Computed properties of Zr3Sn2S3Se7 (P3m1)

Zr3Sn2S3Se7 was built from Hf3Sn2S3Se7 (P3m1; itself made from HfSe2 by substitution) by replacing Hf by Zr.

r2SCAN+rVV10: meta-GGA DFT (VASP), gave the structure
HSE06: hybrid DFT (VASP), at the r2SCAN+rVV10 geometry
rev-vdW-DF2: plane-wave DFT (VASP), relaxed for itself

Computing times, on virtual CPUs of a shared Intel Xeon server
Method | k-points | One run
r2SCAN+rVV10 (VASP) | 8×8×1 | not given
rev-vdW-DF2 (VASP) | 8×8×1 | not given
TASK (GPAW) | 8×8×1 | 11 min on 2 CPUs
MS0 (VASP) | 8×8×1 | not given
M06-HF (VASP) | 4×4×1 | not given
HSE06 (VASP) | 4×4×1 | not given
One run is the wall time to compute the 15-atom cell from scratch, at fixed geometry with those k-points, plus any analysis of its bands, orbitals and charges, which differs between methods.

The formation energy's elemental references include the S8 molecule.

The crystal is trigonal (P3m1). Its primitive cell in POSCAR format:
Zr3Sn2S3Se7
1.0
3.7706 0 0
-1.8853 3.2654 0
0 0 30.6418
S Se Sn Zr
3 7 2 3
Direct
0.6667 0.3333 0.1547
0.3333 0.6667 0.4487
0.3333 0.6667 0.6446
0.3333 0.6667 0.0547
0.6667 0.3333 0.3516
0.3333 0.6667 0.2518
0.6667 0.3333 0.5475
0.6667 0.3333 0.7446
0.6667 0.3333 0.9505
0.3333 0.6667 0.8487
0 0 0.0026
0 0 0.7966
0 0 0.1995
0 0 0.404
0 0 0.5998

Property | Method and value
Band gap (eV) | r2SCAN+rVV10 gives 0.87, HSE06 gives 1.28, rev-vdW-DF2 gives 0.40
Formation energy (eV/atom) | r2SCAN+rVV10 gives −1.203, rev-vdW-DF2 gives −1.052
Volume per atom (Å³) | r2SCAN+rVV10 gives 25.15, rev-vdW-DF2 gives 24.88
Harmonic-mean electron mass (m_e) | r2SCAN+rVV10 gives 0.472, rev-vdW-DF2 gives 0.439

In r2SCAN+rVV10 the gap is indirect; the valence edge is mainly Se p; the conduction edge is mainly Se p, Zr d and Sn s. M06-HF typically makes a semiconductor's gap 4.5 eV too wide. The hybrid M06-HF in the program VASP disagrees on the band gap, giving 5.16 eV.